Relaxed structures: PtAu4Ag

Films of PtAu4Ag with (010) faces were cut to different thicknesses. Each has the bulk's composition, and bare surfaces. Indices refer to the conventional cell of the ordered crystal (Cmc21). The in-plane lattice was held at the bulk's, and all atoms relaxed.

PtAu4Ag (Cmc21), relaxed in PBEsol:
{"group": "Cmc2_1", "cell": {"a": 2.847, "b": 14.751, "c": 9.466}, "sites": [["Ag", "4a", 0, 0.2786, 0.7487], ["Au", "4a", 0, 0.0567, 0.2498], ["Au", "4a", 0, 0.1702, 0.5007], ["Au", "4a", 0, 0.3872, 0.2543], ["Au", "4a", 0, 0.4993, 0.0011], ["Pt", "4a", 0, 0.1654, 0.0002]]}

The (010) surface of PtAu4Ag (Cmc21), 7.4 Å film, relaxed in r2SCAN (doubtful: the cells may differ in a second way, such as a distortion that only some of them made, so their differences needn't come from the stated change):
12
Lattice="9.5718 0 0 0 2.8768 0 0 0 19.5338" pbc="T T F"
Au 9.38 1.438 6.886
Ag 2.329 0 7.214
Au 6.951 0 7.174
Pt 4.686 1.438 7.845
Au 0.278 0 9.306
Au 7.438 1.438 9.728
Au 2.652 1.438 9.806
Au 5.064 0 10.228
Pt 9.472 1.438 11.689
Ag 7.115 0 12.32
Au 2.165 0 12.36
Au 4.594 1.438 12.648

The (010) surface of PtAu4Ag (Cmc21), 7.4 Å film, relaxed in PBEsol (doubtful: the cells may differ in a second way, such as a distortion that only some of them made, so their differences needn't come from the stated change):
12
Lattice="9.4671 0 0 0 2.8472 0 0 0 19.5338" pbc="T T F"
Au 9.313 1.424 6.871
Au 6.912 0 7.217
Ag 2.325 0 7.259
Pt 4.661 1.424 7.888
Au 0.214 0 9.269
Au 7.298 1.424 9.73
Au 2.564 1.424 9.804
Au 4.947 0 10.265
Pt 9.394 1.424 11.646
Au 2.178 0 12.317
Ag 7.059 0 12.275
Au 4.579 1.424 12.663

The (010) surface of PtAu4Ag (Cmc21), 14.8 Å film, relaxed in PBEsol (doubtful: this method may have relaxed the cell to another structure than the given one):
24
Lattice="9.4671 0 0 0 2.8472 0 0 0 26.9105" pbc="T T F"
Ag 2.504 0 6.721
Au 0.067 1.424 7.262
Pt 4.77 1.424 7.563
Au 7.122 0 7.691
Au 2.369 1.424 9.13
Au 9.437 0 9.747
Au 4.722 0 9.938
Au 7.098 1.424 10.347
Au 2.266 0 11.619
Pt 9.394 1.424 12.165
Au 4.652 1.424 12.368
Ag 7.044 0 12.825
Ag 2.31 1.424 14.085
Au 9.386 0 14.542
Pt 4.66 0 14.745
Au 6.999 1.424 15.292
Au 2.364 0 16.564
Au 9.456 1.424 16.972
Au 4.703 1.424 17.163
Au 7.103 0 17.78
Au 2.388 1.424 19.219
Pt 0.037 0 19.348
Au 4.801 0 19.648
Ag 7.238 1.424 20.19

The (010) surface of PtAu4Ag (Cmc21), 22.1 Å film, relaxed in r2SCAN (doubtful: the cells may differ in a second way, such as a distortion that only some of them made, so their differences needn't come from the stated change):
36
Lattice="9.5718 0 0 0 2.8768 0 0 0 34.2873" pbc="T T F"
Ag 2.517 0 6.571
Au 0.041 1.438 7.191
Pt 4.808 1.438 7.457
Au 7.177 0 7.558
Au 2.403 1.438 8.991
Au 9.55 0 9.718
Au 4.818 0 9.853
Au 7.206 1.438 10.357
Au 2.328 0 11.48
Pt 9.548 1.438 12.168
Au 4.761 1.438 12.316
Ag 7.177 0 12.868
Ag 2.372 1.438 13.933
Au 9.52 0 14.595
Pt 4.749 0 14.726
Au 7.099 1.438 15.367
Au 2.367 0 16.377
Au 9.532 1.438 17.108
Au 4.746 1.438 17.18
Au 7.153 0 17.91
Au 2.313 1.438 18.92
Pt 9.535 0 19.561
Au 4.734 0 19.692
Ag 7.158 1.438 20.354
Ag 2.391 0 21.419
Au 9.547 1.438 21.972
Pt 4.762 1.438 22.119
Au 7.114 0 22.807
Au 2.42 1.438 23.931
Au 0.032 0 24.434
Au 4.764 0 24.569
Au 7.189 1.438 25.296
Au 2.391 0 26.729
Pt 0.022 1.438 26.83
Au 4.827 1.438 27.097
Ag 7.303 0 27.716

The (010) surface of PtAu4Ag (Cmc21), 22.1 Å film, relaxed in PBEsol (doubtful: the cells may differ in a second way, such as a distortion that only some of them made, so their differences needn't come from the stated change):
36
Lattice="9.4671 0 0 0 2.8472 0 0 0 34.2873" pbc="T T F"
Ag 2.475 0 6.651
Au 0.044 1.424 7.283
Pt 4.749 1.424 7.498
Au 7.1 0 7.766
Au 2.368 1.424 9.053
Au 9.433 0 9.777
Au 4.751 0 9.878
Au 7.11 1.424 10.461
Au 2.305 0 11.514
Pt 9.441 1.424 12.212
Au 4.716 1.424 12.327
Ag 7.098 0 12.945
Ag 2.356 1.424 13.94
Au 9.431 0 14.627
Pt 4.708 0 14.729
Au 7.037 1.424 15.415
Au 2.346 0 16.362
Au 9.434 1.424 17.12
Au 4.7 1.424 17.167
Au 7.079 0 17.925
Au 2.303 1.424 18.872
Pt 9.442 0 19.559
Au 4.698 0 19.661
Ag 7.09 1.424 20.347
Ag 2.364 0 21.343
Au 9.45 1.424 21.96
Pt 4.707 1.424 22.075
Au 7.039 0 22.774
Au 2.376 1.424 23.826
Au 0.018 0 24.409
Au 4.699 0 24.51
Au 7.102 1.424 25.234
Au 2.366 0 26.521
Pt 0.016 1.424 26.79
Au 4.777 1.424 27.004
Ag 7.209 0 27.637
